Relaxed structures: Ca2PdH4

In Ca2PdH4, one Pd atom in 5 was replaced by Cu, Rh or Ag. All runs used one cell of 35 atoms, in which the atoms and the lattice relaxed.

Cu substituting for Pd in Ca2PdH4 (I4/mmm), 1 in 5, relaxed in r2SCAN (VASP):
{"group": "I4/m", "cell": {"a": 7.947, "c": 13.81}, "sites": [["Ca", "4e", 0, 0, 0.3502], ["Ca", "16i", 0.1015, 0.3024, 0.151], ["Cu", "2a", 0, 0, 0], ["H", "4d", 0, 0.5, 0.25], ["H", "4e", 0, 0, 0.1107], ["H", "16i", 0.0987, 0.8012, 0.2486], ["H", "16i", 0.1025, 0.3004, 0.3803], ["Pd", "8h", 0.101, 0.3003, 0.5]]}

Cu substituting for Pd in Ca2PdH4 (I4/mmm), 1 in 5, relaxed in PBEsol (VASP):
{"group": "I4/m", "cell": {"a": 7.855, "c": 13.571}, "sites": [["Ca", "4e", 0, 0, 0.3513], ["Ca", "16i", 0.1014, 0.3021, 0.15], ["Cu", "2a", 0, 0, 0], ["H", "4d", 0, 0.5, 0.25], ["H", "4e", 0, 0, 0.1137], ["H", "16i", 0.0987, 0.8012, 0.2487], ["H", "16i", 0.102, 0.3005, 0.3777], ["Pd", "8h", 0.1001, 0.3003, 0.5]]}

Rh substituting for Pd in Ca2PdH4 (I4/mmm), 1 in 5, spin-polarized, relaxed in r2SCAN (VASP):
{"group": "I4/m", "cell": {"a": 7.889, "c": 13.892}, "sites": [["Ca", "4e", 0, 0, 0.3491], ["Ca", "16i", 0.0984, 0.2975, 0.151], ["H", "4d", 0, 0.5, 0.25], ["H", "4e", 0, 0, 0.1205], ["H", "16i", 0.1004, 0.7998, 0.2515], ["H", "16i", 0.1032, 0.3005, 0.381], ["Pd", "8h", 0.1061, 0.3012, 0.5], ["Rh", "2a", 0, 0, 0]]}

Rh substituting for Pd in Ca2PdH4 (I4/mmm), 1 in 5, spin-polarized, relaxed in PBEsol (VASP):
{"group": "I4/m", "cell": {"a": 7.795, "c": 13.648}, "sites": [["Ca", "4e", 0, 0, 0.3502], ["Ca", "16i", 0.0983, 0.2973, 0.1497], ["H", "4d", 0, 0.5, 0.25], ["H", "4e", 0, 0, 0.1229], ["H", "16i", 0.1005, 0.7996, 0.2516], ["H", "16i", 0.1022, 0.3007, 0.3785], ["Pd", "8h", 0.1052, 0.3014, 0.5], ["Rh", "2a", 0, 0, 0]]}

Ag substituting for Pd in Ca2PdH4 (I4/mmm), 1 in 5, relaxed in r2SCAN (VASP):
{"group": "I4/m", "cell": {"a": 7.965, "c": 13.9}, "sites": [["Ag", "2a", 0, 0, 0], ["Ca", "4e", 0, 0, 0.3499], ["Ca", "16i", 0.1022, 0.3035, 0.152], ["H", "4d", 0, 0.5, 0.25], ["H", "4e", 0, 0, 0.1207], ["H", "16i", 0.0987, 0.8007, 0.2489], ["H", "16i", 0.1028, 0.3007, 0.3809], ["Pd", "8h", 0.1012, 0.3007, 0.5]]}

Ag substituting for Pd in Ca2PdH4 (I4/mmm), 1 in 5, relaxed in PBEsol (VASP):
{"group": "I4/m", "cell": {"a": 7.875, "c": 13.644}, "sites": [["Ag", "2a", 0, 0, 0], ["Ca", "4e", 0, 0, 0.3509], ["Ca", "16i", 0.1021, 0.3034, 0.1509], ["H", "4d", 0, 0.5, 0.25], ["H", "4e", 0, 0, 0.1236], ["H", "16i", 0.0987, 0.8009, 0.2488], ["H", "16i", 0.1025, 0.301, 0.3782], ["Pd", "8h", 0.1006, 0.3008, 0.5]]}
